Computed properties of CrRh2 (Cmcm)

CrRh2 was built from WRh2 (Cmcm) by replacing W by Cr.

Method
Structure relaxed by r2SCAN in a DFT program. Relaxed separately: the hybrid HSE06, PBEsol and the machine-learned potential SevenNet-0.

Computing times, on virtual CPUs of a shared AMD EPYC server
Method | k-points | One run
r2SCAN | 12×8×12 | 84 s on 1 CPU
PBEsol | 12×8×12 | 60 s on 1 CPU
r2SCAN+rVV10 | 12×8×12 | 48 s on 1 CPU
HSE06 | 10×7×10 | 47 s on 8 CPUs
SevenNet-0 | n/a | under 1 s on 1 CPU
One run is the wall time to compute the 6-atom cell from scratch, at fixed geometry with those k-points, plus any analysis of its bands, orbitals and charges, which differs between methods.

The properties listed below are for a state with no moment on Cr. HSE06 tends to make a metal's bands too wide and its moments too large, so a GGA is often nearer to measurement. The density of states is a broadened average over interpolated bands, and can be 20% or more from the value at the Fermi level itself.

Structure
data_CrRh2
_symmetry_space_group_name_H-M 'Cmcm'
_symmetry_Int_Tables_number 63
_cell_length_a 2.67
_cell_length_b 13.744
_cell_length_c 4.226
_cell_angle_alpha 90
_cell_angle_beta 90
_cell_angle_gamma 90
loop_
_atom_site_label
_atom_site_fract_x
_atom_site_fract_y
_atom_site_fract_z
Rh1 0 0.5556 0.25
Rh2 0 0.225 0.25
Cr1 0 0.1114 0.75

Properties
Property | Method and value
Formation energy (eV/atom) | r2SCAN gives −0.003, HSE06 gives 0.290, PBEsol gives −0.117, SevenNet-0 gives −0.103
Volume per atom (Å³) | r2SCAN gives 12.92, HSE06 gives 12.65, PBEsol gives 12.75, SevenNet-0 gives 13.43
Bulk modulus (GPa) | PBEsol gives 296, SevenNet-0 gives 234
Density of states at E_F (states/eV per atom) | r2SCAN gives 0.85, HSE06 gives 0.63, PBEsol gives 0.87
Shear modulus (GPa) | PBEsol gives 156, SevenNet-0 gives 28
Debye temperature from elasticity (K) | PBEsol gives 530, SevenNet-0 gives 232
Highest phonon at Γ (cm⁻¹) | r2SCAN gives 271, PBEsol gives 277, SevenNet-0 gives 250

It has no band gap in r2SCAN, and the states at the Fermi level are mainly Rh d and Cr d. It has none in HSE06 either.

Stability
At 0 K, r2SCAN finds no imaginary vibration at the zone centre.